Relaxed structures: Hf3SnSe8

One point defect at a time was put into Hf3SnSe8: Sn-on-Se antisite (site 2 of 3); O interstitial; H interstitial. The perfect cell has 24 atoms. Its lattice was held, and the atoms relaxed.

Hf3SnSe8 (P2/m), relaxed in r2SCAN+D3(BJ):
{"group": "P2/m", "cell": {"a": 6.247, "b": 7.569, "c": 6.537, "beta": 90.02}, "sites": [["Hf", "1f", 0, 0.5, 0.5], ["Hf", "2i", 0, 0.2524, 0], ["Se", "2m", 0.2494, 0, 0.1628], ["Se", "2n", 0.2494, 0.5, 0.1673], ["Se", "4o", 0.2508, 0.2537, 0.6692], ["Sn", "1c", 0, 0, 0.5]]}

Hf3SnSe8 (P2/m), relaxed in rVV10:
{"group": "P2/m", "cell": {"a": 6.157, "b": 7.703, "c": 6.651, "beta": 90.12}, "sites": [["Hf", "1f", 0, 0.5, 0.5], ["Hf", "2i", 0, 0.2524, 0], ["Se", "2m", 0.2587, 0, 0.8452], ["Se", "2n", 0.2571, 0.5, 0.8323], ["Se", "4o", 0.2589, 0.2577, 0.3297], ["Sn", "1c", 0, 0, 0.5]]}

A neutral Sn-on-Se antisite (site 2 of 3) in Hf3SnSe8 (P2/m), 24-atom cell, relaxed in r2SCAN+D3(BJ):
24
Lattice="-6.2483 0 6.5374 6.2464 0 6.5357 -6.2474 7.5685 0.0009" pbc="T T T"
Se -1.665 1.878 2.017
Hf -0.385 3.853 2.991
Sn 0.206 0.124 3.298
Hf -6.15 3.792 3.305
Se -4.6 2.03 4.432
Se -4.609 5.533 4.433
Sn 2.327 2.646 4.949
Se -7.725 3.721 5.402
Se -1.594 3.692 5.374
Se -7.946 7.474 5.505
Se -1.573 7.534 5.535
Hf -6.17 1.773 6.542
Hf -0.069 5.651 6.537
Hf -6.249 5.755 6.482
Hf -0.458 1.795 6.738
Se 1.514 0.128 7.263
Se -10.857 7.46 7.392
Se 1.458 3.604 7.517
Se -4.785 3.768 7.699
Se -7.964 5.669 8.538
Se -1.414 5.735 8.796
Se -1.721 1.967 8.877
Sn 0.158 0.009 9.828
Se -4.718 5.232 10.901

A neutral Sn-on-Se antisite (site 2 of 3) in Hf3SnSe8 (P2/m), 24-atom cell, relaxed in rVV10:
24
Lattice="-6.1498 0 6.6443 6.1633 0 6.6573 -6.1565 7.7031 -0.0065" pbc="T T T"
Se -1.652 1.939 2.069
Hf -0.37 3.966 3.022
Sn 0.21 0.086 3.316
Hf -6.043 3.865 3.366
Se -4.475 2.07 4.51
Se -4.48 5.602 4.531
Sn 2.267 2.599 4.943
Se -1.571 3.736 5.457
Se -7.635 3.782 5.501
Se -7.835 7.639 5.6
Se -1.608 7.683 5.659
Hf -6.137 5.896 6.592
Hf -6.054 1.813 6.653
Hf -0.083 5.752 6.659
Hf -0.444 1.849 6.906
Se 1.562 0.139 7.409
Se -10.646 7.579 7.456
Se 1.476 3.679 7.669
Se -4.654 3.853 7.811
Se -7.903 5.774 8.655
Se -1.458 5.795 8.936
Se -1.764 2.021 9.048
Sn -5.985 7.698 10.017
Se -4.598 5.326 11.099

A neutral O interstitial in Hf3SnSe8 (P2/m), 24-atom cell, relaxed in r2SCAN+D3(BJ):
25
Lattice="-6.2483 0 6.5374 6.2464 0 6.5357 -6.2474 7.5685 0.0009" pbc="T T T"
Se -1.677 2.072 2.072
Sn -0.398 0.107 3.242
Hf -5.994 3.975 3.345
O -5.703 5.907 4.193
Se -4.681 1.79 4.322
Se 1.4 1.852 4.354
Se -3.806 5.023 4.674
Se -1.614 3.823 5.409
Se 4.683 0.025 5.505
Se -7.672 3.789 5.459
Se -7.852 7.542 5.613
Hf -5.943 5.646 6.281
Hf -6.183 1.902 6.534
Hf 0.018 1.822 6.637
Hf -0.011 5.737 6.564
Se 1.636 0.01 7.552
Se 1.562 3.819 7.56
Se -4.622 3.702 7.694
Se -11.023 7.56 7.774
Se -7.684 5.686 8.533
Se -1.637 5.562 8.674
Se -1.468 2.052 8.791
Hf -6.207 3.845 9.754
Sn -6.301 7.554 9.786
Se -4.692 5.638 10.948

A neutral O interstitial in Hf3SnSe8 (P2/m), 24-atom cell, relaxed in rVV10:
25
Lattice="-6.1498 0 6.6443 6.1633 0 6.6573 -6.1565 7.7031 -0.0065" pbc="T T T"
Se -1.688 2.161 2.1
Sn -0.482 0.107 3.307
Hf -5.938 4.058 3.39
O -5.686 6 4.26
Se -4.583 1.841 4.377
Se 1.43 1.881 4.427
Se -3.698 5.088 4.748
Se -1.546 3.882 5.499
Se -7.625 3.834 5.562
Se 4.576 0.018 5.655
Se -7.799 7.693 5.769
Hf -5.872 5.74 6.363
Hf -6.073 1.942 6.646
Hf 0.062 5.862 6.68
Hf 0.082 1.82 6.763
Se 1.599 3.885 7.718
Se -4.477 7.679 7.652
Se -4.485 3.772 7.797
Se -4.641 0.012 7.901
Se -7.604 5.751 8.675
Se -1.665 5.635 8.773
Se -1.498 2.12 8.91
Hf -6.031 3.928 9.924
Sn -0.102 0.004 9.962
Se -4.528 5.736 11.134

A neutral H interstitial in Hf3SnSe8 (P2/m), 24-atom cell, relaxed in r2SCAN+D3(BJ):
25
Lattice="-6.2483 0 6.5374 6.2464 0 6.5357 -6.2474 7.5685 0.0009" pbc="T T T"
Se -1.632 2.127 2.078
Sn -0.091 0.293 3.105
Se -4.672 2.04 4.337
Se 1.572 2.033 4.316
Se -4.717 5.683 4.35
H -3.436 5.026 4.748
Se -1.508 0.056 5.432
Se -7.823 3.869 5.384
Se -1.547 3.865 5.409
Se 4.69 0.075 5.485
Hf -6.25 2.004 6.471
Hf 0.029 1.96 6.507
Hf 0.03 5.742 6.504
Hf -6.311 5.723 6.586
Se -4.678 0.112 7.514
Se 1.568 0.058 7.521
Se 1.566 3.846 7.598
Se -4.684 3.875 7.593
Se -1.583 1.981 8.631
Se -7.829 5.725 8.704
Se -1.495 5.734 8.704
Hf -0.06 3.781 9.724
Sn 0.029 0.086 9.79
Hf -6.218 3.886 9.781
Se -4.663 5.719 10.883

A neutral H interstitial in Hf3SnSe8 (P2/m), 24-atom cell, relaxed in rVV10:
25
Lattice="-6.1498 0 6.6443 6.1633 0 6.6573 -6.1565 7.7031 -0.0065" pbc="T T T"
Se -1.666 2.202 2.099
Sn -0.129 0.312 3.156
Se -4.543 2.104 4.417
Se 1.602 2.081 4.391
Se -4.618 5.788 4.411
H -3.343 5.088 4.852
Se -7.748 3.932 5.468
Se -1.542 3.929 5.504
Se -1.548 0.061 5.568
Se 4.576 0.076 5.624
Hf -6.144 2.036 6.573
Hf 0.048 1.986 6.628
Hf 0.043 5.848 6.618
Hf -6.22 5.82 6.692
Se -4.55 0.116 7.617
Se 1.615 0.052 7.613
Se -4.562 3.947 7.716
Se 1.594 3.914 7.731
Se -1.604 2.046 8.765
Se -7.757 5.801 8.838
Se -1.52 5.811 8.846
Hf -0.05 3.845 9.895
Hf -6.104 3.957 9.945
Sn 0.044 0.089 9.959
Se -4.525 5.797 11.079
